Relaxed structures: WTiO4

Films of WTiO4 with (001) faces were cut to different thicknesses. Each has the bulk's composition, and bare surfaces. Indices refer to the conventional cell of the ordered crystal (P2/c). The in-plane lattice was held at the bulk's, and all atoms relaxed.

The (001) surface of WTiO4 (P2/c), 4.9 Å film, relaxed in PBE (VASP):
12
Lattice="4.741 0 0 0 5.6444 0 0 0 17.0184" pbc="T T F"
O 3.417 5.275 6.322
O 3.49 2.381 6.815
Ti 2.697 3.897 7.419
W 4.355 0.771 7.513
O 1.143 1.947 7.77
O 0.948 4.776 7.849
O 3.276 0.868 9.169
O 3.081 3.697 9.248
W 4.61 4.874 9.506
Ti 1.527 1.748 9.6
O 0.734 3.264 10.203
O 0.807 0.369 10.696

The (001) surface of WTiO4 (P2/c), 7.3 Å film, relaxed in PBE (VASP):
18
Lattice="4.741 0 0 0 5.6444 0 0 0 19.4618" pbc="T T F"
O 3.424 5.102 6.409
O 3.435 2.198 6.65
Ti 2.541 3.63 7.256
W 4.43 0.643 7.516
O 1.062 1.96 7.92
O 0.925 4.792 7.995
O 3.212 0.752 8.991
O 3.223 3.47 9.006
Ti 2.047 2.091 9.731
W 4.418 4.902 9.731
O 0.883 0.752 10.471
O 0.872 3.47 10.456
O 3.033 1.96 11.542
O 3.169 4.792 11.467
W 4.405 0.643 11.946
Ti 1.554 3.63 12.206
O 0.659 2.198 12.812
O 0.671 5.102 13.053

The (001) surface of WTiO4 (P2/c), 9.8 Å film, relaxed in PBE (VASP):
24
Lattice="4.741 0 0 0 5.6444 0 0 0 21.9053" pbc="T T F"
O 3.477 5.224 6.203
O 3.489 2.299 6.746
Ti 2.736 3.85 7.314
W 4.381 0.661 7.46
O 1.008 4.778 7.89
O 1.057 1.917 8.006
O 3.192 0.743 8.998
O 3.207 3.443 9.124
W 4.468 4.842 9.503
Ti 1.822 1.963 9.731
O 1.007 3.566 10.423
O 0.615 0.691 10.569
O 3.35 4.954 11.337
O 2.959 2.079 11.483
Ti 2.143 3.681 12.175
W 4.239 0.803 12.402
O 0.759 2.202 12.782
O 0.773 4.901 12.907
O 2.909 3.727 13.899
O 2.958 0.866 14.016
W 4.325 4.984 14.445
Ti 1.229 1.795 14.591
O 0.476 3.345 15.159
O 0.488 0.42 15.702
